Relaxed structures: Pb2SnS2Se

In Pb2SnS2Se, every Pb atom was replaced by Zn, Ge or Cd. Each began in the structure of Pb2SnS2Se, and the atoms and the lattice relaxed within its symmetry.

Pb2SnS2Se (P3m1), relaxed in PBEsol (our DFT code):
{"group": "P3m1", "cell": {"a": 4.179, "c": 10.253}, "sites": [["Pb", "1a", 0, 0, 0.9954], ["Pb", "1b", "1/3", "2/3", 0.6645], ["S", "1a", 0, 0, 0.4958], ["S", "1c", "2/3", "1/3", 0.8277], ["Se", "1b", "1/3", "2/3", 0.1731], ["Sn", "1c", "2/3", "1/3", 0.3435]]}

Pb2SnS2Se (P3m1), relaxed in optPBE-vdW (VASP):
{"group": "P3m1", "cell": {"a": 4.278, "c": 10.532}, "sites": [["Pb", "1a", 0, 0, 0.9896], ["Pb", "1b", "1/3", "2/3", 0.6597], ["S", "1a", 0, 0, 0.5027], ["S", "1c", "2/3", "1/3", 0.8336], ["Se", "1b", "1/3", "2/3", 0.1766], ["Sn", "1c", "2/3", "1/3", 0.3379]]}

Pb2SnS2Se (P3m1), relaxed in LDA (GPAW):
{"group": "P3m1", "cell": {"a": 4.134, "c": 10.14}, "sites": [["Pb", "1a", 0, 0, 0.9949], ["Pb", "1b", "1/3", "2/3", 0.6641], ["S", "1a", 0, 0, 0.4964], ["S", "1c", "2/3", "1/3", 0.8282], ["Se", "1b", "1/3", "2/3", 0.1734], ["Sn", "1c", "2/3", "1/3", 0.3431]]}

Pb2SnS2Se (P3m1), relaxed in r2SCAN (our DFT code):
{"group": "P3m1", "cell": {"a": 4.233, "c": 10.391}, "sites": [["Pb", "1a", 0, 0, 0.9964], ["Pb", "1b", "1/3", "2/3", 0.6653], ["S", "1a", 0, 0, 0.4952], ["S", "1c", "2/3", "1/3", 0.8274], ["Se", "1b", "1/3", "2/3", 0.1722], ["Sn", "1c", "2/3", "1/3", 0.3434]]}

Pb2SnS2Se (P3m1), relaxed in HSEsol (our DFT code):
{"group": "P3m1", "cell": {"a": 4.185, "c": 10.261}, "sites": [["Pb", "1a", 0, 0, 0.9952], ["Pb", "1b", "1/3", "2/3", 0.6647], ["S", "1a", 0, 0, 0.496], ["S", "1c", "2/3", "1/3", 0.8282], ["Se", "1b", "1/3", "2/3", 0.1729], ["Sn", "1c", "2/3", "1/3", 0.343]]}

Pb2SnS2Se (P3m1), relaxed in HSE06 (VASP):
{"group": "P3m1", "cell": {"a": 4.232, "c": 10.37}, "sites": [["Pb", "1a", 0, 0, 0.9935], ["Pb", "1b", "1/3", "2/3", 0.663], ["S", "1a", 0, 0, 0.498], ["S", "1c", "2/3", "1/3", 0.8301], ["Se", "1b", "1/3", "2/3", 0.1741], ["Sn", "1c", "2/3", "1/3", 0.3412]]}

Zn2SnS2Se (P3m1), unstable to distortion according to a learned potential, relaxed in LDA (GPAW):
{"group": "P3m1", "cell": {"a": 3.777, "c": 10.664}, "sites": [["S", "1a", 0, 0, 0.6306], ["S", "1c", "2/3", "1/3", 0.9174], ["Se", "1b", "1/3", "2/3", 0.1758], ["Sn", "1c", "2/3", "1/3", 0.3208], ["Zn", "1a", 0, 0, 0.8674], ["Zn", "1b", "1/3", "2/3", 0.588]]}

Zn2SnS2Se (P3m1), unstable to distortion according to a learned potential, relaxed in r2SCAN (our DFT code):
{"group": "P3m1", "cell": {"a": 3.869, "c": 11.95}, "sites": [["S", "1a", 0, 0, 0.6241], ["S", "1c", "2/3", "1/3", 0.8966], ["Se", "1b", "1/3", "2/3", 0.1789], ["Sn", "1c", "2/3", "1/3", 0.3075], ["Zn", "1a", 0, 0, 0.8701], ["Zn", "1b", "1/3", "2/3", 0.6229]]}

Zn2SnS2Se (P3m1), unstable to distortion according to a learned potential, relaxed in HSEsol (our DFT code):
{"group": "P3m1", "cell": {"a": 3.844, "c": 11.572}, "sites": [["S", "1a", 0, 0, 0.6258], ["S", "1c", "2/3", "1/3", 0.9005], ["Se", "1b", "1/3", "2/3", 0.1796], ["Sn", "1c", "2/3", "1/3", 0.3107], ["Zn", "1a", 0, 0, 0.8682], ["Zn", "1b", "1/3", "2/3", 0.6152]]}

Ge2SnS2Se (P3m1), relaxed in LDA (GPAW):
{"group": "P3m1", "cell": {"a": 3.867, "c": 9.7}, "sites": [["Ge", "1a", 0, 0, 0.9911], ["Ge", "1b", "1/3", "2/3", 0.6849], ["S", "1a", 0, 0, 0.5125], ["S", "1c", "2/3", "1/3", 0.8185], ["Se", "1b", "1/3", "2/3", 0.1402], ["Sn", "1c", "2/3", "1/3", 0.3527]]}

Ge2SnS2Se (P3m1), relaxed in r2SCAN (our DFT code) (doubtful: it relaxed to a cell whose proportions differ from the given one's by over 8%):
{"group": "P3m1", "cell": {"a": 3.877, "c": 10.958}, "sites": [["Ge", "1a", 0, 0, 0.0039], ["Ge", "1b", "1/3", "2/3", 0.6965], ["S", "1a", 0, 0, 0.4992], ["S", "1c", "2/3", "1/3", 0.8059], ["Se", "1b", "1/3", "2/3", 0.1274], ["Sn", "1c", "2/3", "1/3", 0.3672]]}

Ge2SnS2Se (P3m1), relaxed in HSEsol (our DFT code):
{"group": "P3m1", "cell": {"a": 3.879, "c": 10.208}, "sites": [["Ge", "1a", 0, 0, 0.9992], ["Ge", "1b", "1/3", "2/3", 0.6917], ["S", "1a", 0, 0, 0.504], ["S", "1c", "2/3", "1/3", 0.8111], ["Se", "1b", "1/3", "2/3", 0.1337], ["Sn", "1c", "2/3", "1/3", 0.3603]]}

Ge2SnS2Se (P3m1), relaxed in HSE06 (VASP) (doubtful: it relaxed to a cell whose proportions differ from the given one's by over 8%):
{"group": "P3m1", "cell": {"a": 3.891, "c": 10.739}, "sites": [["Ge", "1a", 0, 0, 0.003], ["Ge", "1b", "1/3", "2/3", 0.695], ["S", "1a", 0, 0, 0.4998], ["S", "1c", "2/3", "1/3", 0.8076], ["Se", "1b", "1/3", "2/3", 0.1301], ["Sn", "1c", "2/3", "1/3", 0.3645]]}

Cd2SnS2Se (P3m1), relaxed in PBEsol (our DFT code):
{"group": "P3m1", "cell": {"a": 3.95, "c": 9.663}, "sites": [["Cd", "1a", 0, 0, 0.9821], ["Cd", "1b", "1/3", "2/3", 0.6723], ["S", "1a", 0, 0, 0.519], ["S", "1c", "2/3", "1/3", 0.8303], ["Se", "1b", "1/3", "2/3", 0.1548], ["Sn", "1c", "2/3", "1/3", 0.3417]]}

Cd2SnS2Se (P3m1), relaxed in optPBE-vdW (VASP):
{"group": "P3m1", "cell": {"a": 4.052, "c": 9.911}, "sites": [["Cd", "1a", 0, 0, 0.9831], ["Cd", "1b", "1/3", "2/3", 0.6709], ["S", "1a", 0, 0, 0.52], ["S", "1c", "2/3", "1/3", 0.8307], ["Se", "1b", "1/3", "2/3", 0.1541], ["Sn", "1c", "2/3", "1/3", 0.3413]]}

Cd2SnS2Se (P3m1), relaxed in LDA (GPAW):
{"group": "P3m1", "cell": {"a": 3.906, "c": 9.555}, "sites": [["Cd", "1a", 0, 0, 0.982], ["Cd", "1b", "1/3", "2/3", 0.6725], ["S", "1a", 0, 0, 0.5195], ["S", "1c", "2/3", "1/3", 0.8303], ["Se", "1b", "1/3", "2/3", 0.1541], ["Sn", "1c", "2/3", "1/3", 0.3417]]}

Cd2SnS2Se (P3m1), relaxed in HSEsol (our DFT code):
{"group": "P3m1", "cell": {"a": 3.953, "c": 9.654}, "sites": [["Cd", "1a", 0, 0, 0.9824], ["Cd", "1b", "1/3", "2/3", 0.6712], ["S", "1a", 0, 0, 0.5206], ["S", "1c", "2/3", "1/3", 0.8309], ["Se", "1b", "1/3", "2/3", 0.1537], ["Sn", "1c", "2/3", "1/3", 0.3412]]}

Cd2SnS2Se (P3m1), relaxed in HSE06 (VASP):
{"group": "P3m1", "cell": {"a": 4.001, "c": 9.778}, "sites": [["Cd", "1a", 0, 0, 0.9829], ["Cd", "1b", "1/3", "2/3", 0.6706], ["S", "1a", 0, 0, 0.5197], ["S", "1c", "2/3", "1/3", 0.8311], ["Se", "1b", "1/3", "2/3", 0.1547], ["Sn", "1c", "2/3", "1/3", 0.341]]}

Cd2SnS2Se (P3m1), held on the lattice of Pb2SnS2Se, relaxed in PBEsol (our DFT code):
{"group": "P3m1", "cell": {"a": 4.179, "c": 10.254}, "sites": [["Cd", "1a", 0, 0, 0.9488], ["Cd", "1b", "1/3", "2/3", 0.6362], ["S", "1a", 0, 0, 0.5525], ["S", "1c", "2/3", "1/3", 0.8624], ["Se", "1b", "1/3", "2/3", 0.176], ["Sn", "1c", "2/3", "1/3", 0.3241]]}

Cd2SnS2Se (P3m1), held on the lattice of Pb2SnS2Se, relaxed in LDA (GPAW):
{"group": "P3m1", "cell": {"a": 4.134, "c": 10.142}, "sites": [["Cd", "1a", 0, 0, 0.9506], ["Cd", "1b", "1/3", "2/3", 0.6388], ["S", "1a", 0, 0, 0.5523], ["S", "1c", "2/3", "1/3", 0.8608], ["Se", "1b", "1/3", "2/3", 0.1733], ["Sn", "1c", "2/3", "1/3", 0.3241]]}

Cd2SnS2Se (P3m1), held on the lattice of Pb2SnS2Se, relaxed in r2SCAN (our DFT code):
{"group": "P3m1", "cell": {"a": 4.231, "c": 10.413}, "sites": [["Cd", "1a", 0, 0, 0.9405], ["Cd", "1b", "1/3", "2/3", 0.6324], ["S", "1a", 0, 0, 0.561], ["S", "1c", "2/3", "1/3", 0.8672], ["Se", "1b", "1/3", "2/3", 0.1793], ["Sn", "1c", "2/3", "1/3", 0.3197]]}

Cd2SnS2Se (P3m1), held on the lattice of Pb2SnS2Se, relaxed in HSEsol (our DFT code):
{"group": "P3m1", "cell": {"a": 4.184, "c": 10.261}, "sites": [["Cd", "1a", 0, 0, 0.9424], ["Cd", "1b", "1/3", "2/3", 0.6308], ["S", "1a", 0, 0, 0.5569], ["S", "1c", "2/3", "1/3", 0.8669], ["Se", "1b", "1/3", "2/3", 0.18], ["Sn", "1c", "2/3", "1/3", 0.3229]]}

Cd2SnS2Se (P3m1), held on the lattice of Pb2SnS2Se, relaxed in HSE06 (VASP):
{"group": "P3m1", "cell": {"a": 4.231, "c": 10.392}, "sites": [["Cd", "1a", 0, 0, 0.9398], ["Cd", "1b", "1/3", "2/3", 0.6277], ["S", "1a", 0, 0, 0.5582], ["S", "1c", "2/3", "1/3", 0.8694], ["Se", "1b", "1/3", "2/3", 0.183], ["Sn", "1c", "2/3", "1/3", 0.3219]]}
